Relaxed structures: Nb2WMo2

Biaxial strain was applied to Nb2WMo2 in the (0001) plane. Positive strain is tensile. Indices refer to the conventional cell of the ordered crystal (R-3m). The atoms and the rest of the lattice relaxed, so that the only stress is the imposed one.

Nb2WMo2 (R-3m), relaxed in r2SCAN (VASP):
{"group": "R-3m", "cell": {"a": 4.541, "c": 13.915}, "sites": [["Mo", "6c", 0, 0, 0.3031], ["Nb", "6c", 0, 0, 0.102], ["W", "3b", 0, 0, 0.5]]}

Nb2WMo2 (R-3m), -1% biaxial strain in the (0001) plane, relaxed in r2SCAN (VASP):
{"group": "R-3m", "cell": {"a": 4.495, "c": 14.095}, "sites": [["Mo", "6c", 0, 0, 0.3031], ["Nb", "6c", 0, 0, 0.1018], ["W", "3b", 0, 0, 0.5]]}

Nb2WMo2 (R-3m), -1% biaxial strain in the (0001) plane, relaxed in PBEsol (VASP):
{"group": "R-3m", "cell": {"a": 4.463, "c": 13.959}, "sites": [["Mo", "6c", 0, 0, 0.3026], ["Nb", "6c", 0, 0, 0.1013], ["W", "3b", 0, 0, 0.5]]}

Nb2WMo2 (R-3m), -2% biaxial strain in the (0001) plane, relaxed in r2SCAN (VASP):
{"group": "R-3m", "cell": {"a": 4.45, "c": 14.287}, "sites": [["Mo", "6c", 0, 0, 0.303], ["Nb", "6c", 0, 0, 0.1015], ["W", "3b", 0, 0, 0.5]]}

Nb2WMo2 (R-3m), -2% biaxial strain in the (0001) plane, relaxed in PBEsol (VASP):
{"group": "R-3m", "cell": {"a": 4.417, "c": 14.145}, "sites": [["Mo", "6c", 0, 0, 0.3025], ["Nb", "6c", 0, 0, 0.1011], ["W", "3b", 0, 0, 0.5]]}

Nb2WMo2 (R-3m), -3% biaxial strain in the (0001) plane, relaxed in r2SCAN (VASP):
{"group": "R-3m", "cell": {"a": 4.405, "c": 14.494}, "sites": [["Mo", "6c", 0, 0, 0.3028], ["Nb", "6c", 0, 0, 0.1012], ["W", "3b", 0, 0, 0.5]]}

Nb2WMo2 (R-3m), -3% biaxial strain in the (0001) plane, relaxed in PBEsol (VASP):
{"group": "R-3m", "cell": {"a": 4.372, "c": 14.343}, "sites": [["Mo", "6c", 0, 0, 0.3024], ["Nb", "6c", 0, 0, 0.1009], ["W", "3b", 0, 0, 0.5]]}

Nb2WMo2 (R-3m), -3% biaxial strain in the (0001) plane, other dimensions held, relaxed in r2SCAN (VASP):
{"group": "R-3m", "cell": {"a": 4.405, "c": 13.916}, "sites": [["Mo", "6c", 0, 0, 0.3025], ["Nb", "6c", 0, 0, 0.1012], ["W", "3b", 0, 0, 0.5]]}

Nb2WMo2 (R-3m), -3% biaxial strain in the (0001) plane, other dimensions held, relaxed in PBEsol (VASP):
{"group": "R-3m", "cell": {"a": 4.372, "c": 13.799}, "sites": [["Mo", "6c", 0, 0, 0.3021], ["Nb", "6c", 0, 0, 0.1008], ["W", "3b", 0, 0, 0.5]]}
